NiAg7 (Cmmm)

This crystal was derived from NiCu7 (Cmmm; itself made from Cu by substitution) by replacing Cu by Ag.

Method
Quantum ESPRESSO relaxed the cell in PBE, with GBRV 1.5 ultrasoft PBE pseudopotentials, cutoffs of 50 Ry for the orbitals and 400 Ry for the density, and Gaussian smearing of 0.1 eV. A copy was also relaxed with the machine-learned potential PET-OMat-S.

Computing times, on virtual CPUs of a shared server
Method | k-points | One run
PBE (Quantum ESPRESSO) | 8×8×7 | 2.7 min on 16 CPUs
LAK (VASP) | 8×8×7 | not given
PET-OMat-S | n/a | under 1 s on 1 CPU
One run is the wall time to compute the 8-atom cell from scratch, at fixed geometry with those k-points, plus any analysis of its bands, orbitals and charges, which differs between methods.

The density of states is a broadened average over interpolated bands, and can be 20% or more from the value at the Fermi level itself. The properties listed below are for a state with no moment on Ni.

Structure
{"space_group": "Cmmm (No. 65)", "abc_angstrom": [5.777, 8.085, 5.806], "angles": [90, 90, 90], "sites": [["Ni", "2c", 0, 0.5, 0.5], ["Ag", "8m", 0.25, 0.25, 0.257], ["Ag", "2d", 0, 0, 0.5], ["Ag", "2b", 0, 0.5, 0], ["Ag", "2a", 0, 0, 0]]}

Properties
Property | PBE | PET-OMat-S
Formation energy (eV/atom) | 0.097 | 0.087
Volume per atom (Å³) | 16.95 | 16.88
Bulk modulus (GPa) | n/a | 99
Density of states at E_F (states/eV per atom) | 0.38 | n/a

It has no band gap in PBE. Local-orbital LDA in the program CP2K disagrees on the volume per atom, giving 15.51 Å³. The tight-binding model GFN1-xTB has no result, as it failed a test of convergence.

Stability
At 0 K, PET-OMat-S finds no imaginary vibration in a supercell of 64 atoms. In PBE it is unstable against its elements.